Relaxed structures: Ti4Fe5Al

Films of Ti4Fe5Al with (110) faces were cut to different thicknesses. Each has the bulk's composition, and bare surfaces. The in-plane lattice was held at the bulk's, and all atoms relaxed.

Ti4Fe5Al (P4/mmm), relaxed in PBEsol:
{"group": "P4/mmm", "cell": {"a": 2.907, "c": 14.443}, "sites": [["Al", "1b", 0, 0, 0.5], ["Fe", "1c", 0.5, 0.5, 0], ["Fe", "2h", 0.5, 0.5, 0.2003], ["Fe", "2h", 0.5, 0.5, 0.4], ["Ti", "2g", 0, 0, 0.1019], ["Ti", "2g", 0, 0, 0.3057]]}

The (110) surface of Ti4Fe5Al (P4/mmm), 4.1 Å film, spin-polarized, relaxed in r2SCAN (doubtful):
20
Lattice="14.5428 0 0 0 4.1348 0 0 0 15.0558" pbc="T T F"
Al 7.271 2.067 5.965
Ti 1.506 2.067 6.315
Ti 4.539 2.067 6.311
Ti 10.004 2.067 6.311
Ti 13.037 2.067 6.315
Fe 0 0 6.766
Fe 3.008 0 6.77
Fe 6.003 0 6.751
Fe 8.54 0 6.751
Fe 11.535 0 6.77
Fe 0 2.067 8.29
Fe 3.008 2.067 8.285
Fe 6.003 2.067 8.305
Fe 8.54 2.067 8.305
Fe 11.535 2.067 8.285
Ti 1.506 0 8.741
Ti 4.539 0 8.745
Ti 10.004 0 8.745
Ti 13.037 0 8.741
Al 7.271 0 9.091

The (110) surface of Ti4Fe5Al (P4/mmm), 4.1 Å film, spin-polarized, relaxed in PBEsol (doubtful):
20
Lattice="14.443 0 0 0 4.1116 0 0 0 15.0558" pbc="T T F"
Al 7.222 2.056 6.02
Ti 1.465 2.056 6.432
Ti 4.483 2.056 6.389
Ti 9.96 2.056 6.389
Ti 12.978 2.056 6.432
Fe 0 0 6.751
Fe 2.995 0 6.778
Fe 5.95 0 6.778
Fe 8.493 0 6.778
Fe 11.448 0 6.778
Fe 0 2.056 8.305
Fe 2.995 2.056 8.277
Fe 5.95 2.056 8.277
Fe 8.493 2.056 8.277
Fe 11.448 2.056 8.277
Ti 1.465 0 8.624
Ti 12.978 0 8.624
Ti 4.483 0 8.667
Ti 9.96 0 8.667
Al 7.222 0 9.036

The (110) surface of Ti4Fe5Al (P4/mmm), 6.2 Å film, spin-polarized, relaxed in r2SCAN (doubtful):
30
Lattice="14.5428 0 0 0 4.1348 0 0 0 17.1116" pbc="T T F"
Ti 4.462 2.067 6.31
Al 7.271 2.067 6.28
Ti 10.081 2.067 6.31
Ti 1.483 2.067 6.355
Ti 13.06 2.067 6.355
Fe 0 0 6.473
Fe 2.962 0 6.483
Fe 5.895 0 6.503
Fe 8.648 0 6.503
Fe 11.581 0 6.483
Ti 1.484 0 8.556
Ti 4.445 0 8.556
Al 7.271 0 8.556
Ti 10.098 0 8.556
Ti 13.059 0 8.556
Fe 0 2.067 8.556
Fe 2.96 2.067 8.556
Fe 5.859 2.067 8.556
Fe 8.684 2.067 8.556
Fe 11.583 2.067 8.556
Fe 0 0 10.638
Fe 2.962 0 10.629
Fe 5.895 0 10.609
Fe 8.648 0 10.609
Fe 11.581 0 10.629
Ti 1.483 2.067 10.756
Ti 4.462 2.067 10.802
Al 7.271 2.067 10.832
Ti 10.081 2.067 10.802
Ti 13.06 2.067 10.756

The (110) surface of Ti4Fe5Al (P4/mmm), 6.2 Å film, spin-polarized, relaxed in PBEsol:
30
Lattice="14.443 0 0 0 4.1116 0 0 0 17.1116" pbc="T T F"
Ti 4.418 2.056 6.434
Al 7.222 2.056 6.414
Ti 10.025 2.056 6.434
Ti 1.467 2.056 6.458
Ti 12.976 2.056 6.458
Fe 0 0 6.618
Fe 2.948 0 6.611
Fe 5.841 0 6.575
Fe 8.602 0 6.575
Fe 11.495 0 6.611
Ti 1.467 0 8.556
Ti 4.4 0 8.556
Al 7.222 0 8.556
Ti 10.043 0 8.556
Ti 12.976 0 8.556
Fe 0 2.056 8.556
Fe 2.899 2.056 8.556
Fe 5.748 2.056 8.556
Fe 8.695 2.056 8.556
Fe 11.544 2.056 8.556
Fe 0 0 10.493
Fe 2.948 0 10.501
Fe 5.841 0 10.537
Fe 8.602 0 10.537
Fe 11.495 0 10.501
Ti 1.467 2.056 10.654
Ti 4.418 2.056 10.677
Al 7.222 2.056 10.698
Ti 10.025 2.056 10.677
Ti 12.976 2.056 10.654

The (110) surface of Ti4Fe5Al (P4/mmm), 8.2 Å film, spin-polarized, relaxed in r2SCAN (doubtful):
40
Lattice="14.5428 0 0 0 4.1348 0 0 0 19.1673" pbc="T T F"
Al 7.271 2.067 5.823
Ti 4.469 2.067 6.202
Ti 10.074 2.067 6.202
Ti 1.496 2.067 6.326
Ti 13.047 2.067 6.326
Fe 0 0 6.416
Fe 2.979 0 6.465
Fe 6.037 0 6.527
Fe 8.506 0 6.527
Fe 11.563 0 6.465
Fe 5.892 2.067 8.183
Fe 8.65 2.067 8.183
Ti 1.482 0 8.513
Ti 4.434 0 8.511
Ti 10.109 0 8.511
Ti 13.061 0 8.513
Fe 0 2.067 8.478
Fe 2.984 2.067 8.468
Fe 11.559 2.067 8.468
Al 7.271 0 8.762
Al 7.271 2.067 10.406
Fe 0 0 10.689
Fe 2.984 0 10.7
Fe 11.559 0 10.7
Ti 1.482 2.067 10.654
Ti 4.434 2.067 10.657
Ti 10.109 2.067 10.657
Ti 13.061 2.067 10.654
Fe 5.892 0 10.985
Fe 8.65 0 10.985
Fe 6.037 2.067 12.64
Fe 8.506 2.067 12.64
Fe 2.979 2.067 12.703
Fe 11.563 2.067 12.703
Ti 1.496 0 12.842
Ti 13.047 0 12.842
Fe 0 2.067 12.751
Ti 4.469 0 12.966
Ti 10.074 0 12.966
Al 7.271 0 13.344

The (110) surface of Ti4Fe5Al (P4/mmm), 8.2 Å film, spin-polarized, relaxed in PBEsol:
40
Lattice="14.443 0 0 0 4.1116 0 0 0 19.1673" pbc="T T F"
Ti 4.409 2.056 6.438
Al 7.222 2.056 6.37
Ti 10.034 2.056 6.438
Ti 1.465 2.056 6.451
Ti 12.978 2.056 6.451
Fe 0 0 6.622
Fe 2.942 0 6.624
Fe 5.913 0 6.627
Fe 8.53 0 6.627
Fe 11.502 0 6.624
Ti 1.464 0 8.548
Ti 12.979 0 8.548
Fe 0 2.056 8.531
Fe 2.901 2.056 8.519
Fe 5.759 2.056 8.491
Fe 8.684 2.056 8.491
Fe 11.542 2.056 8.519
Ti 4.393 0 8.553
Ti 10.05 0 8.553
Al 7.222 0 8.677
Al 7.222 2.056 10.491
Fe 0 0 10.636
Fe 2.901 0 10.649
Fe 11.542 0 10.649
Ti 1.464 2.056 10.62
Ti 4.393 2.056 10.614
Ti 10.05 2.056 10.614
Ti 12.979 2.056 10.62
Fe 5.759 0 10.677
Fe 8.684 0 10.677
Fe 0 2.056 12.545
Fe 2.942 2.056 12.544
Fe 5.913 2.056 12.54
Fe 8.53 2.056 12.54
Fe 11.502 2.056 12.544
Ti 1.465 0 12.716
Ti 4.409 0 12.73
Ti 10.034 0 12.73
Ti 12.978 0 12.716
Al 7.222 0 12.797
